Trigonal LuGe3O6H3 from first principles

LuGe3O6H3 was built from ScC3O6H3 (R3m; itself made from YC3O6H3 by substitution) by replacing C by Ge, then replacing Sc by Lu.

The geometry is from r2SCAN (VASP, 520 eV cutoff) under symmetry constraints. Single-point runs followed with the hybrid B3LYP (VASP). Values from PBEsol (VASP) follow a separate relaxation.

Computing times, on virtual CPUs of a shared Intel Xeon server
Method | k-points | One run
r2SCAN (VASP) | 6×6×6 | not given
r2SCAN (GPAW) | 6×6×6 | 14 min on 8 CPUs
PBEsol (VASP) | 6×6×6 | not given
mBJ (VASP) | 6×6×6 | not given
B3LYP (VASP) | 3×3×3 | not given
One run is the wall time to compute the 13-atom cell from scratch, at fixed geometry with those k-points, plus any analysis of its bands, orbitals and charges, which differs between methods.

A machine-learned potential finds that this structure, once disturbed, distorts and gains at least 133 meV per atom. The B3LYP k-mesh misses a band edge, which was reached by a step of 0.25 eV along the r2SCAN bands.

The crystal is trigonal (R3m). Its primitive cell in extended XYZ format, in Å:
13
Lattice="5.8207 3.3606 1.6041 -5.8207 3.3606 1.6041 0 -6.7211 1.6041" pbc="T T T"
H -2.19 1.264 1.391
H 0 -2.528 1.391
H 2.19 1.264 1.391
Ge -2.819 -1.627 2.306
Ge 0 3.255 2.306
Ge 2.819 -1.627 2.306
O -1.566 -0.904 3.247
O 0 4.556 3.697
O 3.945 -2.278 3.697
O -3.945 -2.278 3.697
O 0 1.808 3.247
O 1.566 -0.904 3.247
Lu 0 0 4.389

At 0 K, the machine-learned potential MACE-MPA-0 finds it unstable against strain.

Property | r2SCAN | B3LYP | PBEsol
Band gap (eV) | 2.38 | 3.65 | 1.95
Formation energy (eV/atom) | −1.483 | n/a | −1.440
Volume per atom (Å³) | 14.48 | n/a | 13.92
Harmonic-mean electron mass (m_e) | 0.874 | n/a | 0.810

In r2SCAN the gap is indirect; the valence edge is mainly O p and Ge s; the conduction edge is mainly Ge p and O p.